Computed properties of SrMg2Ni (Cmcm)

This crystal was modelled from SrMg2Au (Cmcm) by replacing Au by Cu, then replacing Cu by Ni.

How was it computed?
r2SCAN: meta-GGA DFT (VASP), gave the structure
PBEsol: plane-wave DFT (VASP), relaxed for itself
PET-OMat-S: machine-learned potential, relaxed for itself
BEEF-vdW: plane-wave DFT (VASP), relaxed for itself

Computing times, on virtual CPUs of a shared AMD EPYC server
Method | k-points | One run
r2SCAN (VASP) | 10×10×5 | 6.2 min on 16 CPUs
PBEsol (VASP) | 10×10×5 | 2.8 min on 4 CPUs
BEEF-vdW (VASP) | 10×10×5 | 2.7 min on 6 CPUs
LAK (VASP) | 10×10×5 | 15 min on 6 CPUs
PET-OMat-S | n/a | under 1 s on 1 CPU
One run is the wall time to compute the 8-atom cell from scratch, at fixed geometry with those k-points, plus any analysis of its bands, orbitals and charges, which differs between methods.

The properties listed below are for a state with no moment on Ni. Optical values are for the mean permittivity over polarisations, from direct transitions, broadened by 0.1 eV or more, and lack excitons, local fields and phonons. They have a k-mesh of their own (14×14×8), which can leave them a few per cent off. Free electrons have Gaussian fillings of 0.2 eV here, and an assumed damping of 0.1 eV. In tests on known metals, the reflectance of orange or red light was typically 5 points off, but up to 30 in coloured ones such as copper and gold. In tests on known crystals, the index and extinction at 193 nm were typically 0.1 off, and at times 0.6. BEEF-vdW is a GGA with nonlocal correlation for dispersion forces, fitted with surface chemistry in mind.

Where are the atoms?
data_SrMg2Ni
_symmetry_space_group_name_H-M 'Cmcm'
_symmetry_Int_Tables_number 63
_cell_length_a 4.287
_cell_length_b 11.184
_cell_length_c 8.063
_cell_angle_alpha 90
_cell_angle_beta 90
_cell_angle_gamma 90
loop_
_atom_site_label
_atom_site_fract_x
_atom_site_fract_y
_atom_site_fract_z
Mg1 0 0.671 0.0627
Sr1 0 0.0502 0.75
Ni1 0 0.2308 0.25

What is known of its stability?
At 0 K, PET-OMat-S finds no imaginary vibration in a supercell of 64 atoms.

What does the calculation predict?
Formation energy (eV/atom): r2SCAN gives −0.063, PBEsol gives −0.085, PET-OMat-S gives −0.118, BEEF-vdW gives −0.130
Volume per atom (Å³): r2SCAN gives 24.16, PBEsol gives 23.33, PET-OMat-S gives 24.07, BEEF-vdW gives 24.56
Reflectance at 589 nm (%): r2SCAN gives 61.9, PBEsol gives 62.1
Refractive index at 589 nm: r2SCAN gives 1.92, PBEsol gives 2.09
Extinction coefficient at 193 nm: r2SCAN gives 1.19, PBEsol gives 1.23
Bulk modulus (GPa): PET-OMat-S gives 34

It has no band gap in r2SCAN.